Crystal record: ScHf5C6 (C2/m)

The starting structure is a calculated one from the Alexandria database (agm006126065).

How was it computed?
Our DFT code relaxed the cell in r2SCAN, with our DFT code's soft PAW datasets, plane waves to 500 eV, Gaussian smearing of 0.1 eV. A copy was also relaxed with PBEsol (our DFT code) and the machine-learned potential PET-OMat-S.

Computing times, on virtual CPUs of a shared AMD EPYC server
Method | k-points | One run
r2SCAN (our DFT code) | 7×7×6 | 2.3 min on 1 CPU
r2SCAN (VASP) | 7×7×6 | not given
PBEsol (our DFT code) | 7×7×6 | 73 s on 1 CPU
r2SCAN+SOC (our DFT code) | 7×7×6 | 1.8 min on 4 CPUs
HSE06 (our DFT code) | 7×7×6 | 2.9 min on 8 CPUs
HSE12s (our DFT code) | 7×7×6 | 2.6 min on 8 CPUs
PET-OMat-S | n/a | under 1 s on 1 CPU
One run is the wall time to compute the 12-atom cell from scratch, at fixed geometry with those k-points, plus any analysis of its bands, orbitals and charges, which differs between methods.

The formation energy's elemental references include diamond-cubic C. The density of states is a broadened average over interpolated bands, and can be 20% or more from the value at the Fermi level itself.

What does the calculation predict?
Property | r2SCAN | PBEsol | PET-OMat-S
Formation energy (eV/atom) | −1.043 | −0.908 | −0.901
Volume per atom (Å³) | 12.51 | 12.22 | 12.55
Bulk modulus (GPa) | n/a | 233 | 222
Density of states within 0.4 eV of E_F (states/eV per atom) | 0.22 | 0.22 | n/a
Shear modulus (GPa) | n/a | 170 | 142
Debye temperature from elasticity (K) | n/a | 550 | 507
Highest phonon at Γ (cm⁻¹) | n/a | 683 | 669

It has no band gap in r2SCAN, and the states at the Fermi level are mainly C p and Hf d. It has none in HSE06 or HSE12s either.

What is known of its stability?
At 0 K, PBEsol finds no imaginary vibration at the zone centre.

Where are the atoms?
data_ScHf5C6
_symmetry_space_group_name_H-M 'C2/m'
_symmetry_Int_Tables_number 12
_cell_length_a 5.691
_cell_length_b 9.847
_cell_length_c 5.682
_cell_angle_alpha 90
_cell_angle_beta 109.45
_cell_angle_gamma 90
loop_
_atom_site_label
_atom_site_fract_x
_atom_site_fract_y
_atom_site_fract_z
C1 0.7471 0 0.2527
C2 0.2526 0.1686 0.2518
Sc1 0 0 0
Hf1 0 0.5 0.5
Hf2 0 0.3329 0
Hf3 0 0.1658 0.5